Relaxed structures: C4Cl3CoO4Sn

In C4Cl3CoO4Sn, every Sn atom was replaced by Si, Ge or Pb. Each began in the structure of C4Cl3CoO4Sn, and the atoms and the lattice relaxed within its symmetry.

C4Cl3CoO4Sn (R3), relaxed in r2SCAN+rVV10 (our DFT code):
{"group": "R3", "cell": {"a": 9.843, "c": 9.003}, "sites": [["C", "3a", 0, 0, 0.4681], ["C", "9b", 0.0474, 0.1991, 0.2533], ["Cl", "9b", 0.1204, 0.6726, 0.5536], ["Co", "3a", 0, 0, 0.2714], ["O", "3a", 0, 0, 0.5941], ["O", "9b", 0.0065, 0.4179, 0.9101], ["Sn", "3a", 0, 0, 0.9945]]}

C4Cl3CoO4Ge (R3), relaxed in rVV10 (our DFT code):
{"group": "R3", "cell": {"a": 9.818, "c": 8.891}, "sites": [["C", "3a", 0, 0, 0.4675], ["C", "9b", 0.0481, 0.2029, 0.2483], ["Cl", "9b", 0.1333, 0.6762, 0.5639], ["Co", "3a", 0, 0, 0.2646], ["Ge", "3a", 0, 0, 0.9974], ["O", "3a", 0, 0, 0.596], ["O", "9b", 0.0011, 0.4142, 0.9056]]}

C4Cl3CoO4Ge (R3), relaxed in r2SCAN+rVV10 (our DFT code):
{"group": "R3", "cell": {"a": 9.77, "c": 8.815}, "sites": [["C", "3a", 0, 0, 0.466], ["C", "9b", 0.0485, 0.2007, 0.247], ["Cl", "9b", 0.1364, 0.677, 0.5685], ["Co", "3a", 0, 0, 0.2643], ["Ge", "3a", 0, 0, 0.0006], ["O", "3a", 0, 0, 0.5945], ["O", "9b", 0.0037, 0.4177, 0.9024]]}

C4Cl3CoO4Pb (R3), relaxed in r2SCAN+rVV10 (our DFT code):
{"group": "R3", "cell": {"a": 9.829, "c": 9.159}, "sites": [["C", "3a", 0, 0, 0.4666], ["C", "9b", 0.0475, 0.201, 0.2603], ["Cl", "9b", 0.0042, 0.78, 0.872], ["Co", "3a", 0, 0, 0.2742], ["O", "3a", 0, 0, 0.5902], ["O", "9b", 0.0048, 0.4153, 0.9192], ["Pb", "3a", 0, 0, 0.9933]]}

C4Cl3CoO4Ge (R3), held on the lattice of C4Cl3CoO4Sn, relaxed in HSE06+D3 (VASP):
{"group": "R3", "cell": {"a": 10.129, "c": 9.263}, "sites": [["C", "3a", 0, 0, 0.4522], ["C", "9b", 0.0486, 0.195, 0.2453], ["Cl", "9b", 0.1486, 0.6844, 0.5789], ["Co", "3a", 0, 0, 0.2598], ["Ge", "3a", 0, 0, 0.0079], ["O", "3a", 0, 0, 0.5747], ["O", "9b", 0.0134, 0.4277, 0.9039]]}

C4Cl3CoO4Ge (R3), held on the lattice of C4Cl3CoO4Sn, relaxed in rVV10 (our DFT code):
{"group": "R3", "cell": {"a": 9.889, "c": 9.08}, "sites": [["C", "3a", 0, 0, 0.4622], ["C", "9b", 0.0486, 0.2019, 0.2476], ["Cl", "9b", 0.1356, 0.6773, 0.5685], ["Co", "3a", 0, 0, 0.2632], ["Ge", "3a", 0, 0, 0.0008], ["O", "3a", 0, 0, 0.5881], ["O", "9b", 0.0028, 0.4168, 0.9054]]}

C4Cl3CoO4Ge (R3), held on the lattice of C4Cl3CoO4Sn, relaxed in r2SCAN+D3(BJ) (our DFT code):
{"group": "R3", "cell": {"a": 9.921, "c": 9.066}, "sites": [["C", "3a", 0, 0, 0.4585], ["C", "9b", 0.0488, 0.1982, 0.2459], ["Cl", "9b", 0.1407, 0.6788, 0.5749], ["Co", "3a", 0, 0, 0.2622], ["Ge", "3a", 0, 0, 0.0048], ["O", "3a", 0, 0, 0.5835], ["O", "9b", 0.008, 0.4226, 0.9025]]}

C4Cl3CoO4Ge (R3), held on the lattice of C4Cl3CoO4Sn, relaxed in r2SCAN+rVV10 (our DFT code):
{"group": "R3", "cell": {"a": 9.843, "c": 9.003}, "sites": [["C", "3a", 0, 0, 0.4607], ["C", "9b", 0.0487, 0.1996, 0.2462], ["Cl", "9b", 0.1385, 0.6779, 0.5733], ["Co", "3a", 0, 0, 0.2629], ["Ge", "3a", 0, 0, 0.0041], ["O", "3a", 0, 0, 0.5866], ["O", "9b", 0.0056, 0.4202, 0.9021]]}
